Relaxed structures: Ir6Al2B

The outermost plane of Al on both faces of a (111) film of Ir6Al2B was replaced by Ga, Cd or In. The film has 18 atoms in its cell. They relaxed, at the in-plane lattice that an earlier step gave it.

A (111) film of Ir6Al2B, about 9 Å thick (on the ordered crystal's own axes), relaxed in PBEsol:
18
Lattice="5.5493 0 0 -2.7746 4.8058 0 0 0 19.8757" pbc="T T F"
Al 0 0 6.596
Ir -1.295 2.456 6.588
Ir 1.295 2.456 6.588
Ir 0 4.699 6.588
B 2.775 1.602 7.636
Al 0 3.204 8.793
Ir 1.342 0.775 8.867
Ir 4.207 0.775 8.867
Ir 2.775 3.256 8.867
Ir 0 1.55 11.009
Ir -1.432 4.031 11.009
Ir 1.432 4.031 11.009
Al 2.775 1.602 11.083
B 0 3.204 12.239
Al 0 0 13.28
Ir 2.775 0.107 13.287
Ir 1.48 2.35 13.287
Ir 4.07 2.35 13.287

A (111) film of Ir6Al2B, about 9 Å thick (on the ordered crystal's own axes), relaxed in r2SCAN:
18
Lattice="5.5493 0 0 -2.7746 4.8058 0 0 0 19.8757" pbc="T T F"
Al 0 0 6.588
Ir -1.298 2.454 6.573
Ir 1.298 2.454 6.573
Ir 0 4.703 6.573
B 2.775 1.602 7.624
Al 0 3.204 8.779
Ir 1.345 0.776 8.863
Ir 4.204 0.776 8.863
Ir 2.775 3.253 8.863
Ir 0 1.553 11.012
Ir -1.43 4.029 11.012
Ir 1.43 4.029 11.012
Al 2.775 1.602 11.097
B 0 3.204 12.252
Al 0 0 13.287
Ir 2.775 0.103 13.302
Ir 1.476 2.351 13.302
Ir 4.073 2.351 13.302

A (111) film of Ir6Al2B, about 9 Å thick (on the ordered crystal's own axes), with Ga for the outermost Al, relaxed in PBEsol:
18
Lattice="5.5493 0 0 -2.7746 4.8058 0 0 0 19.6988" pbc="T T F"
Ga 0 0 6.376
Ir -1.296 2.456 6.508
Ir 1.296 2.456 6.508
Ir 0 4.7 6.508
B 2.775 1.602 7.559
Al 0 3.204 8.724
Ir 1.34 0.774 8.78
Ir 4.209 0.774 8.78
Ir 2.775 3.259 8.78
Ir 0 1.547 10.919
Ir -1.435 4.032 10.919
Ir 1.435 4.032 10.919
Al 2.775 1.602 10.975
B 0 3.204 12.14
Ir 2.775 0.106 13.19
Ir 1.479 2.35 13.19
Ir 4.07 2.35 13.19
Ga 0 0 13.323

A (111) film of Ir6Al2B, about 9 Å thick (on the ordered crystal's own axes), with Ga for the outermost Al, relaxed in r2SCAN:
18
Lattice="5.5493 0 0 -2.7746 4.8058 0 0 0 19.6988" pbc="T T F"
Ga 0 0 6.343
Ir -1.299 2.454 6.492
Ir 1.299 2.454 6.492
Ir 0 4.704 6.492
B 2.775 1.602 7.546
Al 0 3.204 8.711
Ir 1.343 0.775 8.777
Ir 4.207 0.775 8.777
Ir 2.775 3.255 8.777
Ir 0 1.55 10.922
Ir -1.432 4.031 10.922
Ir 1.432 4.031 10.922
Al 2.775 1.602 10.988
B 0 3.204 12.153
Ir 2.775 0.102 13.206
Ir 1.476 2.352 13.206
Ir 4.073 2.352 13.206
Ga 0 0 13.356

A (111) film of Ir6Al2B, about 9 Å thick (on the ordered crystal's own axes), with Cd for the outermost Al, relaxed in PBEsol:
18
Lattice="5.5493 0 0 -2.7746 4.8058 0 0 0 19.6988" pbc="T T F"
Cd 0 0 6.057
Ir -1.285 2.462 6.496
Ir 1.285 2.462 6.496
Ir 0 4.688 6.496
B 2.775 1.602 7.549
Al 0 3.204 8.727
Ir 1.343 0.775 8.786
Ir 4.207 0.775 8.786
Ir 2.775 3.256 8.786
Ir 0 1.55 10.913
Ir -1.432 4.031 10.913
Ir 1.432 4.031 10.913
Al 2.775 1.602 10.971
B 0 3.204 12.15
Ir 2.775 0.118 13.203
Ir 1.489 2.344 13.203
Ir 4.06 2.344 13.203
Cd 0 0 13.642

A (111) film of Ir6Al2B, about 9 Å thick (on the ordered crystal's own axes), with Cd for the outermost Al, relaxed in r2SCAN:
18
Lattice="5.5493 0 0 -2.7746 4.8058 0 0 0 19.6988" pbc="T T F"
Cd 0 0 5.96
Ir -1.287 2.461 6.477
Ir 1.287 2.461 6.477
Ir 0 4.689 6.477
B 2.775 1.602 7.533
Al 0 3.204 8.715
Ir 1.346 0.777 8.784
Ir 4.203 0.777 8.784
Ir 2.775 3.251 8.784
Ir 0 1.555 10.915
Ir -1.428 4.029 10.915
Ir 1.428 4.029 10.915
Al 2.775 1.602 10.984
B 0 3.204 12.166
Ir 2.775 0.116 13.222
Ir 1.488 2.345 13.222
Ir 4.061 2.345 13.222
Cd 0 0 13.739

A (111) film of Ir6Al2B, about 9 Å thick (on the ordered crystal's own axes), with In for the outermost Al, relaxed in PBEsol:
18
Lattice="5.5493 0 0 -2.7746 4.8058 0 0 0 19.6988" pbc="T T F"
In 0 0 6.021
Ir -1.291 2.458 6.499
Ir 1.291 2.458 6.499
Ir 0 4.695 6.499
B 2.775 1.602 7.557
Al 0 3.204 8.731
Ir 1.341 0.774 8.784
Ir 4.208 0.774 8.784
Ir 2.775 3.257 8.784
Ir 0 1.548 10.915
Ir -1.434 4.032 10.915
Ir 1.434 4.032 10.915
Al 2.775 1.602 10.968
B 0 3.204 12.142
Ir 2.775 0.111 13.199
Ir 1.483 2.347 13.199
Ir 4.066 2.347 13.199
In 0 0 13.678

A (111) film of Ir6Al2B, about 9 Å thick (on the ordered crystal's own axes), with In for the outermost Al, relaxed in r2SCAN:
18
Lattice="5.5493 0 0 -2.7746 4.8058 0 0 0 19.6988" pbc="T T F"
In 0 0 5.947
Ir -1.293 2.457 6.481
Ir 1.293 2.457 6.481
Ir 0 4.697 6.481
B 2.775 1.602 7.542
Al 0 3.204 8.719
Ir 1.344 0.776 8.782
Ir 4.205 0.776 8.782
Ir 2.775 3.253 8.782
Ir 0 1.552 10.917
Ir -1.43 4.03 10.917
Ir 1.43 4.03 10.917
Al 2.775 1.602 10.98
B 0 3.204 12.157
Ir 2.775 0.109 13.217
Ir 1.482 2.348 13.217
Ir 4.068 2.348 13.217
In 0 0 13.752
